Crystal record: LaAg4In2 (I4/mmm)

LaAg4In2 was derived from LaPd4In2 (I4/mmm) by replacing Pd by Ag.

Method
The geometry is from r2SCAN (our DFT code, 500 eV cutoff) under symmetry constraints. Single-point runs followed with the hybrid HSE06 (our DFT code). Values from PBEsol (our DFT code) follow a separate relaxation.

Computing times, on virtual CPUs of a shared AMD EPYC server
Method | k-points | One run
r2SCAN (our DFT code) | 9×9×9 | 58 s on 1 CPU
PBEsol (our DFT code) | 9×9×9 | 41 s on 1 CPU
r2SCAN+SOC (our DFT code) | 9×9×9 | 1.8 min on 6 CPUs
HSE06 (our DFT code) | 7×7×7 | 36 s on 8 CPUs
One run is the wall time to compute the 7-atom cell from scratch, at fixed geometry with those k-points, plus any analysis of its bands, orbitals and charges, which differs between methods.

The resistivity is only the part that phonons cause in a perfect, ordered crystal, by the Boltzmann equation with harmonic phonons and no thermal expansion. In tests, half of 74 compounds measured 1.1 to 2 times r2SCAN's value, or 1.2 to 2.1 times PBEsol's, in part from their defects. A quarter measured more, carbides often several times as much, and a few about a third less than was computed. The mean over directions is the inverse of the mean conductivity, and is near a polycrystal's value. HSE06 tends to make a metal's bands too wide and its moments too large, so a GGA is often nearer to measurement. The density of states is a broadened average over interpolated bands, and can be 20% or more from the value at the Fermi level itself.

Structure
The crystal is tetragonal, I4/mmm (No. 139), with a = 7.215 Å, c = 5.743 Å. Its sites are Ag 8h (0.308, 0.308, 0); In 4d (0, 1/2, 1/4); La 2a (0, 0, 0).

Properties
Formation energy (eV/atom): r2SCAN gives −0.262, PBEsol gives −0.253
Volume per atom (Å³): r2SCAN gives 21.35, PBEsol gives 20.65
Resistivity from phonons at 300 K (mean over directions), in μΩ cm: r2SCAN gives 25.7, PBEsol gives 21.8
Bulk modulus (GPa): PBEsol gives 87
Density of states at E_F (states/eV per atom): r2SCAN gives 0.37, HSE06 gives 0.29, PBEsol gives 0.38
Shear modulus (GPa): PBEsol gives 32

It has no band gap in r2SCAN. It has none in HSE06 either. VdW-DF2 in the program VASP disagrees on the volume per atom, giving 24.83 Å³.

Stability
At 0 K, r2SCAN finds no imaginary vibration in a supercell of 56 atoms.